Crystal record: In4Ga4AsP7 (Pm)

This crystal was built from InGaAs2 (Amm2; itself made from InAs by substitution) by replacing 87.5% of the As by P in an ordered pattern.

Our DFT code relaxed the cell in r2SCAN, with our DFT code's soft PAW datasets, plane waves to 500 eV, Gaussian smearing of 0.02 eV. A copy was also relaxed with PBE (our DFT code) and the machine-learned potential PET-OMAD-S+D3(BJ).

Computing times, on virtual CPUs of a shared Intel Xeon (Granite Rapids) server
Method | k-points | One run
r2SCAN (our DFT code) | 7×3×3 | 3.6 min on 2 CPUs
r2SCAN (VASP) | 7×3×3 | not given
PBE (our DFT code) | 7×3×3 | 4.1 min on 1 CPU
revTPSS (VASP) | 7×3×3 | not given
PET-OMAD-S+D3(BJ) | n/a | under 1 s on 1 CPU
One run is the wall time to compute the 16-atom cell from scratch, at fixed geometry with those k-points, plus any analysis of its bands, orbitals and charges, which differs between methods.

The formation energy's elemental references include orthorhombic P.

Property | r2SCAN | PBE | PET-OMAD-S+D3(BJ)
Band gap (eV) | 1.32 | 0.66 | n/a
Formation energy (eV/atom) | −0.423 | −0.311 | −0.238
Volume per atom (Å³) | 23.20 | 23.89 | 22.30
Bulk modulus (GPa) | n/a | n/a | 74
Harmonic-mean electron mass (m_e) | 0.091 | 0.054 | n/a

In r2SCAN the gap is direct; the valence edge is mainly P p; the conduction edge is mainly P s, Ga s and In s. The tight-binding model GFN1-xTB has no result, as it failed a test of convergence.

At 0 K, PET-OMAD-S+D3(BJ) finds no imaginary vibration in a supercell of 64 atoms.

The crystal is monoclinic (Pm). Its primitive cell in extended XYZ format, in Å:
16
Lattice="-4.0268 0 0 0 8.0648 -5.722 0 -8.0576 -5.7119" pbc="T T T"
Ga -2.013 4.059 -7.062
Ga 0 2.095 -4.275
Ga 0 -2.047 -4.346
Ga -2.013 -4.057 -7.135
As 0 4.135 -8.473
P 0 0.011 -8.526
P -2.013 6.016 -5.777
P 0 -4.124 -8.46
P -2.013 2.174 -5.602
P 0 0.001 -3.142
P -2.013 -2.161 -5.669
P -2.013 -6.013 -5.834
In 0 -6.025 -4.312
In 0 5.99 -4.252
In -2.013 0.027 -7.008
In -2.013 -0.023 -1.598